Relaxed structures: CdMnTi2O6

In CdMnTi2O6, one Cd atom in 4 was replaced by Al, Ga or In. All runs used one cell of 40 atoms, in which the atoms and the lattice relaxed.

Al substituting for Cd in CdMnTi2O6 (Pc), 1 in 4, spin-polarized, not the ground state, relaxed in PBEsol:
40
Lattice="-5.1491 5.304 0.0272 -5.174 -5.3282 -0.0295 0.0013 0.0406 7.5319" pbc="T T T"
Ti -5.144 -3.963 0.011
Ti -7.715 -1.319 0.026
Ti -5.146 1.36 0.031
O -1.726 0.449 0.238
O -6.083 3.089 0.203
O -6.113 -2.326 0.389
O -6.761 0.401 0.498
O -4.564 -4.193 1.801
O -3.08 -1.632 1.759
O -8.242 -1.632 1.9
O -4.526 1.221 1.875
Mn -2.486 1.617 1.868
Cd -5.201 4.194 1.922
Cd -5.242 -1.035 1.955
Mn -7.69 1.521 2.098
O -1.6 0.219 3.113
O -6.24 -2.514 3.296
O -6.225 2.801 3.349
O -6.8 0.21 3.395
Ti -2.581 -1.276 3.743
Ti -5.235 -4.018 3.784
Ti -7.743 -1.382 3.84
Ti -5.039 1.348 3.868
O -3.643 -3.01 4.068
O -4.307 -0.454 4.072
O -9.435 -0.485 4.225
O -3.36 2.029 4.461
O -2.058 -0.804 5.527
O -5.936 -3.78 5.592
Mn -5.084 -1.558 5.647
Cd -7.771 1.067 5.63
O -5.667 1.684 5.649
O -7.096 -1.135 5.665
Mn -5.199 3.824 5.786
Al -2.559 1.102 6.01
O -3.704 -2.749 6.889
O -4.088 -0.071 6.866
O -9.321 -0.239 7.06
O -3.433 2.395 7.076
Ti -2.62 -1.301 7.523

Ga substituting for Cd in CdMnTi2O6 (Pc), 1 in 4, spin-polarized, not the ground state, relaxed in PBEsol:
40
Lattice="-5.1634 5.2794 0 -5.2114 -5.3253 -0.0002 0.0001 0.0002 7.544" pbc="T T T"
Ti -5.18 -4.004 0.029
Ti -2.627 -1.278 0.017
O -6.167 2.942 0.218
O -6.214 -2.44 0.418
O -6.845 0.295 0.434
O -1.63 0.303 0.487
O -4.563 -4.189 1.877
O -3.048 -1.658 1.878
O -8.304 -1.648 1.877
Cd -5.241 -1.073 1.879
O -4.596 1.229 1.878
Mn -7.714 1.509 1.881
Mn -2.51 1.596 1.881
Cd -5.258 4.147 1.879
O -6.216 -2.445 3.335
O -6.846 0.293 3.324
O -1.629 0.299 3.27
O -6.17 2.938 3.537
Ti -5.18 -4.003 3.731
Ti -2.627 -1.277 3.741
Ti -7.771 -1.356 3.771
Ti -5.144 1.301 3.787
O -4.327 -0.395 4.131
O -3.662 -2.922 4.221
O -9.438 -0.429 4.222
O -3.417 2.168 4.271
O -7.154 -1.201 5.65
O -2.161 -0.747 5.65
O -5.856 -3.776 5.65
Mn -5.1 -1.631 5.653
Cd -7.79 1.021 5.651
Ga -2.498 1.213 5.653
O -5.634 1.553 5.65
Mn -5.27 3.762 5.652
O -3.416 2.172 7.03
O -3.662 -2.918 7.078
O -9.436 -0.426 7.077
O -4.325 -0.39 7.167
Ti -7.771 -1.357 7.531
Ti -5.145 1.302 7.517

In substituting for Cd in CdMnTi2O6 (Pc), 1 in 4, spin-polarized, not the ground state, relaxed in PBEsol:
40
Lattice="-5.191 5.3613 -0.0005 -5.19 -5.3603 -0.0006 0.0008 0.0001 7.5303" pbc="T T T"
Ti -5.199 -4.023 0.004
Ti -2.591 -1.36 0.008
O -6.194 -2.404 0.378
O -6.825 0.336 0.439
O -1.664 0.344 0.426
O -6.204 2.964 0.374
O -4.576 -4.198 1.874
O -8.261 -1.623 1.874
O -3.091 -1.617 1.872
Cd -5.244 -1.072 1.877
O -4.581 1.174 1.874
Mn -7.73 1.575 1.884
Mn -2.544 1.601 1.879
Cd -5.218 4.281 1.878
O -6.824 0.326 3.314
O -1.661 0.333 3.319
O -6.2 -2.414 3.365
O -6.212 2.95 3.365
Ti -5.198 -4.024 3.744
Ti -2.592 -1.359 3.739
Ti -7.768 -1.348 3.77
Ti -5.207 1.345 3.756
O -3.655 -2.923 4.191
O -9.421 -0.336 4.198
O -3.56 2.368 4.208
O -4.198 -0.279 4.251
O -5.804 -3.811 5.639
Mn -5.108 -1.628 5.644
O -7.149 -1.161 5.639
O -1.978 -1.091 5.639
In -2.691 1.019 5.646
Cd -7.838 1.071 5.64
O -5.683 1.63 5.64
Mn -5.128 3.78 5.646
O -4.192 -0.268 7.024
O -3.66 -2.912 7.078
O -9.417 -0.326 7.08
O -3.564 2.381 7.07
Ti -7.767 -1.346 7.514
Ti -5.21 1.347 7.526
